Relaxed structures: Ag2CeAs2

Films of Ag2CeAs2 with (11-20) faces were cut to different thicknesses. Each has the bulk's composition, and bare surfaces. Indices refer to the conventional cell of the ordered crystal (P-3m1). The in-plane lattice was held at the bulk's, and all atoms relaxed.

The (11-20) surface of Ag2CeAs2 (P-3m1), 4.4 Å film, relaxed in PBE (VASP):
10
Lattice="6.8303 0 0 0 7.5345 0 0 0 15.1753" pbc="T T F"
As 5.314 1.333 6.42
As 1.516 6.202 6.42
Ce 0 3.767 6.747
Ag 2.576 1.093 6.766
Ag 4.254 6.442 6.766
Ce 0 0 8.428
Ag 4.254 2.675 8.409
Ag 2.576 4.86 8.409
As 1.516 2.434 8.755
As 5.314 5.1 8.755

The (11-20) surface of Ag2CeAs2 (P-3m1), 6.5 Å film, relaxed in PBE (VASP):
15
Lattice="6.8303 0 0 0 7.5345 0 0 0 17.3505" pbc="T T F"
As 5.326 1.321 6.417
As 1.505 6.213 6.417
Ce 0 3.767 6.602
Ag 2.625 1.109 6.802
Ag 4.205 6.426 6.802
Ce 0 0 8.675
Ag 4.418 2.47 8.675
As 1.508 2.563 8.675
As 5.323 4.972 8.675
Ag 2.412 5.064 8.675
Ag 2.625 1.109 10.549
Ag 4.205 6.426 10.549
Ce 0 3.767 10.748
As 5.326 1.321 10.934
As 1.505 6.213 10.934

The (11-20) surface of Ag2CeAs2 (P-3m1), 8.7 Å film, relaxed in PBE (VASP):
20
Lattice="6.8303 0 0 0 7.5345 0 0 0 19.5258" pbc="T T F"
As 5.303 1.345 6.425
As 1.527 6.19 6.425
Ce 0 3.767 6.662
Ag 2.606 1.1 6.767
Ag 4.224 6.435 6.767
Ce 0 0 8.571
As 1.538 2.535 8.676
Ag 4.35 2.492 8.667
Ag 2.48 5.042 8.667
As 5.293 5 8.676
As 5.293 1.233 10.85
Ag 2.48 1.275 10.859
As 1.538 6.302 10.85
Ag 4.35 6.259 10.859
Ce 0 3.767 10.955
Ag 4.224 2.667 12.759
Ag 2.606 4.867 12.759
Ce 0 0 12.863
As 1.527 2.422 13.1
As 5.303 5.112 13.1
